Nb2CuRh (C2/m)

Nb2CuRh was derived from NbRh (P2/m) by replacing 50% of the Rh by Cu in an ordered pattern.

Method
r2SCAN: meta-GGA DFT, gave the structure
HSE06: hybrid DFT, relaxed for itself
PET-OMat-S: machine-learned potential, relaxed for itself

Computing times, on virtual CPUs of a shared AMD EPYC server
Method | k-points | One run
r2SCAN | 6×6×5 | 84 s on 1 CPU
r2SCAN (second run) | 6×6×5 | 72 s on 1 CPU
HSE06 | 6×6×5 | 85 s on 8 CPUs
PET-OMat-S | n/a | under 1 s on 1 CPU
One run is the wall time to compute the 12-atom cell from scratch, at fixed geometry with those k-points, plus any analysis of its bands, orbitals and charges, which differs between methods.

HSE06 tends to make a metal's bands too wide and its moments too large, so a GGA is often nearer to measurement. The density of states is a broadened average over interpolated bands, and can be 20% or more from the value at the Fermi level itself.

Structure
data_Nb2CuRh
_symmetry_space_group_name_H-M 'C2/m'
_symmetry_Int_Tables_number 12
_cell_length_a 9.69
_cell_length_b 5.529
_cell_length_c 7.601
_cell_angle_alpha 90
_cell_angle_beta 116.46
_cell_angle_gamma 90
loop_
_atom_site_label
_atom_site_fract_x
_atom_site_fract_y
_atom_site_fract_z
Nb1 0.25 0.25 0
Nb2 0.0355 0.248 0.3299
Cu1 0 0.5 0
Rh1 0 0 0
Rh2 0.2188 0 0.6645
Cu2 0.2804 0 0.3313

Properties
Property | Method and value
Formation energy (eV/atom) | r2SCAN gives −0.200, HSE06 gives −0.216, PET-OMat-S gives −0.171
Volume per atom (Å³) | r2SCAN gives 15.19, HSE06 gives 15.10, PET-OMat-S gives 15.52
Bulk modulus (GPa) | PET-OMat-S gives 190
Density of states within 0.4 eV of E_F (states/eV per atom) | r2SCAN gives 0.74, HSE06 gives 0.58

It has no band gap in r2SCAN. It has none in HSE06 either.

Stability
At 0 K, r2SCAN finds no imaginary vibration at the zone centre, though PBEsol in a DFT program finds almost no stiffness against one strain. Its r2SCAN energy of mixing from NbRh and NbCu in the P2/m structure is −28 meV/atom.